Computed properties of HfZr3V4Sn4 (Amm2)

This crystal was built from HfNbSn (I4/mmm) by replacing Nb by V, then replacing 75% of the Hf by Zr in an ordered pattern.

Method
r2SCAN: meta-GGA DFT, gave the structure
HSE03: hybrid DFT, relaxed for itself
PBEsol: plane-wave DFT, relaxed for itself
SevenNet-0: machine-learned potential, relaxed for itself

Computing times, on virtual CPUs of a shared AMD EPYC server
Method | k-points | One run
r2SCAN | 6×6×6 | 2.9 min on 1 CPU
PBEsol | 6×6×6 | 94 s on 1 CPU
HSE03 | 6×6×6 | 78 s on 12 CPUs
SevenNet-0 | n/a | under 1 s on 1 CPU
PBEsol+DMFT (w2dynamics) | 6×6×6 | not given
One run is the wall time to compute the 12-atom cell from scratch, at fixed geometry with those k-points, plus any analysis of its bands, orbitals and charges, which differs between methods. DMFT's k-points and times are for primitive cells, which can have fewer atoms, and one run covers its bands and all the iterations of its loop.

HSE03 tends to make a metal's bands too wide and its moments too large, so a GGA is often nearer to measurement. HSE03 is the screened hybrid HSE with about the range that was first printed for it, which is shorter than HSE06's. The density of states is a broadened average over interpolated bands, and can be 20% or more from the value at the Fermi level itself. The k-mesh alone can make changes of about 3% in the density of states, so its trend here is hardly resolved.

Structure
data_HfZr3V4Sn4
_symmetry_space_group_name_H-M 'Amm2'
_symmetry_Int_Tables_number 38
_cell_length_a 5.564
_cell_length_b 5.564
_cell_length_c 15.102
_cell_angle_alpha 90
_cell_angle_beta 90
_cell_angle_gamma 90
loop_
_atom_site_label
_atom_site_fract_x
_atom_site_fract_y
_atom_site_fract_z
V1 0.2536 0.2494 0.4997
Sn1 0 0 0.6276
Sn2 0.5 0 0.1295
Sn3 0.5 0 0.8708
Sn4 0 0 0.3718
Zr1 0 0 0.8247
Hf1 0.5 0 0.3268
Zr2 0.5 0 0.6747
Zr3 0 0 0.175

Properties
Property | Method and value
Formation energy (eV/atom) | r2SCAN gives −0.312, PBEsol gives −0.308, SevenNet-0 gives −0.290
Volume per atom (Å³) | r2SCAN gives 19.48, HSE03 gives 19.34, PBEsol gives 18.97, SevenNet-0 gives 20.44
Bulk modulus (GPa) | SevenNet-0 gives 84
Density of states within 0.4 eV of E_F (states/eV per atom) | r2SCAN gives 0.65, HSE03 gives 0.49, PBEsol gives 0.71

It has no band gap in r2SCAN, and the states at the Fermi level are mainly V d and Zr d. It has none in HSE03 either. Dynamical mean-field theory (PBEsol+DMFT in w2dynamics; U = 4.9 eV and J = 0.64 eV on V d) describes the paramagnet at 600 K. Such results depend on U and J. The paramagnet is a Fermi liquid. It has a mass enhancement of 1.3 and no large unscreened d moment.

Stability
At 0 K, r2SCAN finds it unstable, with imaginary vibration at the zone centre (down to 44i cm⁻¹).